Relaxed structures: Hf2Pt9Ga

One point defect at a time was put into Hf2Pt9Ga: Hf vacancy; Pt vacancy (site 2 of 4); Pt vacancy (site 3 of 4). The perfect cell has 24 atoms. Its lattice was held, and the atoms relaxed.

Hf2Pt9Ga (P4/mmm), relaxed in r2SCAN:
{"group": "P4/mmm", "cell": {"a": 3.982, "c": 11.892}, "sites": [["Ga", "1a", 0, 0, 0], ["Hf", "2g", 0, 0, 0.3288], ["Pt", "1c", 0.5, 0.5, 0], ["Pt", "2e", 0, 0.5, 0.5], ["Pt", "2h", 0.5, 0.5, 0.3315], ["Pt", "4i", 0, 0.5, 0.1638]]}

Hf2Pt9Ga (P4/mmm), relaxed in PBEsol:
{"group": "P4/mmm", "cell": {"a": 3.962, "c": 11.83}, "sites": [["Ga", "1a", 0, 0, 0], ["Hf", "2g", 0, 0, 0.3291], ["Pt", "1c", 0.5, 0.5, 0], ["Pt", "2e", 0, 0.5, 0.5], ["Pt", "2h", 0.5, 0.5, 0.3316], ["Pt", "4i", 0, 0.5, 0.164]]}

A neutral Hf vacancy in Hf2Pt9Ga (P4/mmm), 24-atom cell, relaxed in r2SCAN:
{"group": "I4mm", "cell": {"a": 5.632, "c": 23.783}, "sites": [["Ga", "2a", 0, 0, 0.0028], ["Ga", "2a", 0, 0, 0.5092], ["Hf", "2a", 0, 0, 0.3344], ["Hf", "2a", 0, 0, 0.6642], ["Hf", "2a", 0, 0, 0.8306], ["Pt", "4b", 0, 0.5, 0.0001], ["Pt", "4b", 0, 0.5, 0.1653], ["Pt", "4b", 0, 0.5, 0.3334], ["Pt", "8c", 0.2473, 0.2473, 0.0836], ["Pt", "8c", 0.2475, 0.2475, 0.2478], ["Pt", "8c", 0.2498, 0.2498, 0.4178]]}

A neutral Hf vacancy in Hf2Pt9Ga (P4/mmm), 24-atom cell, relaxed in PBEsol:
{"group": "I4mm", "cell": {"a": 5.603, "c": 23.66}, "sites": [["Ga", "2a", 0, 0, 0.0026], ["Ga", "2a", 0, 0, 0.508], ["Hf", "2a", 0, 0, 0.3342], ["Hf", "2a", 0, 0, 0.6644], ["Hf", "2a", 0, 0, 0.8307], ["Pt", "4b", 0, 0.5, 0.0003], ["Pt", "4b", 0, 0.5, 0.1654], ["Pt", "4b", 0, 0.5, 0.3333], ["Pt", "8c", 0.2472, 0.2472, 0.0838], ["Pt", "8c", 0.2474, 0.2474, 0.2478], ["Pt", "8c", 0.2499, 0.2499, 0.4178]]}

A neutral Pt vacancy (site 2 of 4) in Hf2Pt9Ga (P4/mmm), 24-atom cell, relaxed in r2SCAN:
{"group": "Fmmm", "cell": {"a": 7.965, "b": 7.965, "c": 23.783}, "sites": [["Ga", "8d", 0.25, 0, 0.25], ["Hf", "16n", 0.2454, 0, 0.0841], ["Pt", "4b", 0, 0, 0.5], ["Pt", "8c", 0, 0.25, 0.25], ["Pt", "8e", 0.25, 0.25, 0], ["Pt", "8i", 0, 0, 0.1667], ["Pt", "8i", 0, 0, 0.3323], ["Pt", "16j", 0.25, 0.25, 0.1669], ["Pt", "16m", 0, 0.2487, 0.0831]]}

A neutral Pt vacancy (site 2 of 4) in Hf2Pt9Ga (P4/mmm), 24-atom cell, relaxed in PBEsol:
{"group": "Fmmm", "cell": {"a": 7.924, "b": 7.924, "c": 23.66}, "sites": [["Ga", "8d", 0.25, 0, 0.25], ["Hf", "16n", 0.2448, 0, 0.0838], ["Pt", "4b", 0, 0, 0.5], ["Pt", "8c", 0, 0.25, 0.25], ["Pt", "8e", 0.25, 0.25, 0], ["Pt", "8i", 0, 0, 0.1667], ["Pt", "8i", 0, 0, 0.3324], ["Pt", "16j", 0.25, 0.25, 0.1668], ["Pt", "16m", 0, 0.2496, 0.0832]]}

A neutral Pt vacancy (site 3 of 4) in Hf2Pt9Ga (P4/mmm), 24-atom cell, relaxed in r2SCAN:
{"group": "I4mm", "cell": {"a": 5.632, "c": 23.783}, "sites": [["Ga", "4b", 0, 0.5, 0], ["Hf", "4b", 0, 0.5, 0.1644], ["Hf", "4b", 0, 0.5, 0.3349], ["Pt", "2a", 0, 0, 0.0013], ["Pt", "2a", 0, 0, 0.3327], ["Pt", "2a", 0, 0, 0.5001], ["Pt", "2a", 0, 0, 0.6656], ["Pt", "2a", 0, 0, 0.8351], ["Pt", "8c", 0.2467, 0.2467, 0.0836], ["Pt", "8c", 0.2486, 0.2486, 0.2486], ["Pt", "8c", 0.2499, 0.2499, 0.418]]}

A neutral Pt vacancy (site 3 of 4) in Hf2Pt9Ga (P4/mmm), 24-atom cell, relaxed in PBEsol:
{"group": "I4mm", "cell": {"a": 5.603, "c": 23.66}, "sites": [["Ga", "4b", 0, 0.5, 0.0002], ["Hf", "4b", 0, 0.5, 0.1646], ["Hf", "4b", 0, 0.5, 0.3347], ["Pt", "2a", 0, 0, 0.0012], ["Pt", "2a", 0, 0, 0.3328], ["Pt", "2a", 0, 0, 0.5001], ["Pt", "2a", 0, 0, 0.6656], ["Pt", "2a", 0, 0, 0.835], ["Pt", "8c", 0.2469, 0.2469, 0.0835], ["Pt", "8c", 0.2487, 0.2487, 0.2487], ["Pt", "8c", 0.2499, 0.2499, 0.418]]}
